Relaxed structures: TaNbCo6

A uniaxial stress strained TaNbCo6 along [100]. Positive strain is tensile. The atoms and the rest of the lattice relaxed, so that the only stress is the imposed one.

TaNbCo6 (P4/mmm), -2% uniaxial strain along [100], relaxed in PBEsol (VASP):
{"group": "Pmmm", "cell": {"a": 3.513, "b": 3.609, "c": 7.218}, "sites": [["Co", "1f", 0.5, 0.5, 0], ["Co", "1h", 0.5, 0.5, 0.5], ["Co", "2r", 0, 0.5, 0.2497], ["Co", "2s", 0.5, 0, 0.2496], ["Nb", "1a", 0, 0, 0], ["Ta", "1c", 0, 0, 0.5]]}

TaNbCo6 (P4/mmm), -1% uniaxial strain along [100], relaxed in PBEsol (VASP):
{"group": "Pmmm", "cell": {"a": 3.549, "b": 3.597, "c": 7.194}, "sites": [["Co", "1f", 0.5, 0.5, 0], ["Co", "1h", 0.5, 0.5, 0.5], ["Co", "2r", 0, 0.5, 0.2497], ["Co", "2s", 0.5, 0, 0.2496], ["Nb", "1a", 0, 0, 0], ["Ta", "1c", 0, 0, 0.5]]}

TaNbCo6 (P4/mmm), +1% uniaxial strain along [100], relaxed in PBEsol (VASP):
{"group": "Pmmm", "cell": {"a": 3.574, "b": 3.621, "c": 7.147}, "sites": [["Co", "1f", 0.5, 0.5, 0], ["Co", "1h", 0.5, 0.5, 0.5], ["Co", "2r", 0, 0.5, 0.2497], ["Co", "2s", 0.5, 0, 0.2496], ["Nb", "1a", 0, 0, 0], ["Ta", "1c", 0, 0, 0.5]]}

TaNbCo6 (P4/mmm), +2% uniaxial strain along [100], relaxed in PBEsol (VASP):
{"group": "Pmmm", "cell": {"a": 3.563, "b": 3.657, "c": 7.126}, "sites": [["Co", "1f", 0.5, 0.5, 0], ["Co", "1h", 0.5, 0.5, 0.5], ["Co", "2r", 0, 0.5, 0.2498], ["Co", "2s", 0.5, 0, 0.2496], ["Nb", "1a", 0, 0, 0], ["Ta", "1c", 0, 0, 0.5]]}

TaNbCo6 (P4/mmm), +2% uniaxial strain along [100], other dimensions held, relaxed in PBEsol (VASP):
{"group": "Pmmm", "cell": {"a": 3.585, "b": 3.657, "c": 7.17}, "sites": [["Co", "1f", 0.5, 0.5, 0], ["Co", "1h", 0.5, 0.5, 0.5], ["Co", "2r", 0, 0.5, 0.2498], ["Co", "2s", 0.5, 0, 0.2497], ["Nb", "1a", 0, 0, 0], ["Ta", "1c", 0, 0, 0.5]]}
